Relaxed structures: ScTaO4

In ScTaO4, a fraction x of the Sc atoms was replaced by Lu. Every composition used one cell of 12 atoms with 2 of these sites, and the atoms and the lattice relaxed.

ScTaO4 (P2/c), relaxed in MS-PBEl (VASP):
{"group": "P2/c", "cell": {"a": 4.842, "b": 5.748, "c": 5.154, "beta": 91.49}, "sites": [["O", "4g", 0.2362, 0.1176, 0.0968], ["O", "4g", 0.2837, 0.3928, 0.5636], ["Sc", "2e", 0, 0.1762, 0.75], ["Ta", "2f", 0.5, 0.3233, 0.25]]}

LuScTa2O8 (P2), relaxed in LDA (GPAW):
{"group": "P2", "cell": {"a": 4.868, "b": 5.598, "c": 5.093, "beta": 92.7}, "sites": [["Lu", "1b", 0, 0.1956, 0.5], ["O", "2e", 0.2369, 0.8868, 0.3396], ["O", "2e", 0.2397, 0.104, 0.8553], ["O", "2e", 0.2728, 0.6002, 0.8009], ["O", "2e", 0.292, 0.4046, 0.302], ["Sc", "1a", 0, 0.8109, 0], ["Ta", "1c", 0.5, 0.3185, 0], ["Ta", "1d", 0.5, 0.6838, 0.5]]}

LuScTa2O8 (P2), relaxed in MS-PBEl (VASP):
{"group": "P2", "cell": {"a": 4.94, "b": 5.763, "c": 5.196, "beta": 92.36}, "sites": [["Lu", "1b", 0, 0.1925, 0.5], ["O", "2e", 0.2381, 0.8803, 0.3443], ["O", "2e", 0.2401, 0.1114, 0.8577], ["O", "2e", 0.2771, 0.603, 0.8043], ["O", "2e", 0.2942, 0.4002, 0.305], ["Sc", "1a", 0, 0.8163, 0], ["Ta", "1c", 0.5, 0.3217, 0], ["Ta", "1d", 0.5, 0.6796, 0.5]]}
